Relaxed structures: Ga4P2AsSb

Films of Ga4P2AsSb with (010) faces were cut to different thicknesses. Each has the bulk's composition, and bare surfaces. Indices refer to the conventional cell of the ordered crystal (Cm). The in-plane lattice was held at the bulk's, and all atoms relaxed.

The (010) surface of Ga4P2AsSb (Cm), 4.0 Å film, relaxed in PBEsol:
16
Lattice="6.9377 0.0021 0 -2.3112 13.0504 0 0 0 15.0019" pbc="T T F"
Sb 0.993 5.543 5.908
As -1.367 8.925 6.244
P 3.32 2.25 6.443
P 3.28 12.146 6.478
Ga -1.06 6.672 7.092
Ga 1.368 3.275 7.185
Ga 3.622 9.979 7.265
Ga 3.724 0.156 7.385
Ga 2.569 6.681 7.617
Ga 4.778 3.453 7.736
Ga 0.212 9.8 7.817
Ga 0.095 0.146 7.91
P 4.435 5.621 8.524
P 2.165 8.775 8.559
As -0.211 2.4 8.758
Sb -0.162 12.068 9.094

The (010) surface of Ga4P2AsSb (Cm), 6.0 Å film, relaxed in PBEsol:
24
Lattice="6.9377 0.0021 0 -2.3112 13.0504 0 0 0 17.0034" pbc="T T F"
Sb 1.223 5.764 6.09
As -1.285 8.97 6.273
P 3.465 12.215 6.342
P 3.609 2.485 6.379
Ga 3.77 0.212 6.837
Ga 1.472 3.275 6.872
Ga -1.122 6.633 6.88
Ga 3.518 9.954 6.941
As -0.12 2.319 8.502
Ga 4.479 3.202 8.502
P 4.455 5.61 8.502
Ga 2.218 6.458 8.502
P 2.099 8.859 8.502
Ga -0.247 9.451 8.502
Sb -0.178 12.086 8.502
Ga 4.259 12.891 8.502
Ga 1.472 3.275 10.131
Ga -1.122 6.633 10.123
Ga 3.518 9.954 10.063
Ga 3.77 0.212 10.167
P 3.609 2.485 10.624
As -1.285 8.97 10.73
P 3.465 12.215 10.661
Sb 1.223 5.764 10.914

The (010) surface of Ga4P2AsSb (Cm), 8.0 Å film, relaxed in PBEsol:
32
Lattice="6.9377 0.0021 0 -2.3112 13.0504 0 0 0 19.005" pbc="T T F"
Sb 1.195 5.74 5.998
As -1.233 8.962 6.299
P 3.48 12.232 6.323
P 3.562 2.494 6.404
Ga 3.811 0.237 6.921
Ga 1.451 3.312 6.966
Ga -1.045 6.653 7.012
Ga 3.625 10.016 7.048
Ga 2.321 6.536 8.28
Ga -0.07 9.535 8.402
Ga 4.346 12.956 8.399
As -0.141 2.349 8.539
Ga 4.474 3.239 8.459
P 2.227 8.903 8.547
P 4.491 5.634 8.58
Sb -0.107 12.148 8.575
Sb 1.049 5.623 10.43
P 3.335 12.159 10.425
P 3.383 2.378 10.458
As -1.297 8.874 10.466
Ga 3.318 9.764 10.546
Ga 1.086 3.01 10.603
Ga 5.502 6.43 10.606
Ga 3.477 0.011 10.725
Ga 0.11 0.127 11.993
Ga 4.781 3.49 11.958
Ga 0.295 9.837 12.039
Ga 2.656 6.762 12.084
P 2.406 9.02 12.601
As -0.078 2.437 12.706
P 4.636 5.707 12.682
Sb 0.039 12.265 13.008

The (010) surface of Ga4P2AsSb (Cm), 10.0 Å film, relaxed in PBEsol:
40
Lattice="6.9377 0.0021 0 -2.3112 13.0504 0 0 0 21.0066" pbc="T T F"
Sb 1.221 5.758 6.019
As -1.231 8.982 6.314
P 3.618 2.535 6.428
P 3.539 12.26 6.378
Ga 3.857 0.272 6.873
Ga 1.493 3.323 6.959
Ga -1.034 6.669 6.986
Ga 3.629 10.032 7.06
Ga 2.318 6.537 8.326
Ga -0.095 9.534 8.445
Sb -0.092 12.145 8.446
As -0.105 2.353 8.523
Ga 4.519 3.259 8.502
P 4.499 5.642 8.536
P 2.204 8.906 8.534
Ga 4.374 12.955 8.486
Ga 3.53 0.058 10.503
P 3.484 2.428 10.503
Ga 1.185 3.064 10.503
Sb 1.101 5.688 10.503
Ga 5.524 6.455 10.503
As -1.313 8.895 10.503
Ga 3.283 9.758 10.503
P 3.368 12.161 10.503
As -0.105 2.353 12.484
Ga 4.519 3.259 12.504
P 4.499 5.642 12.47
P 2.204 8.906 12.472
Ga 4.374 12.955 12.52
Ga -0.095 9.534 12.562
Sb -0.092 12.145 12.56
Ga 2.318 6.537 12.681
Ga 3.629 10.032 13.947
Ga 1.493 3.323 14.047
Ga -1.034 6.669 14.021
Ga 3.857 0.272 14.134
P 3.618 2.535 14.579
P 3.539 12.26 14.629
As -1.231 8.982 14.693
Sb 1.221 5.758 14.987
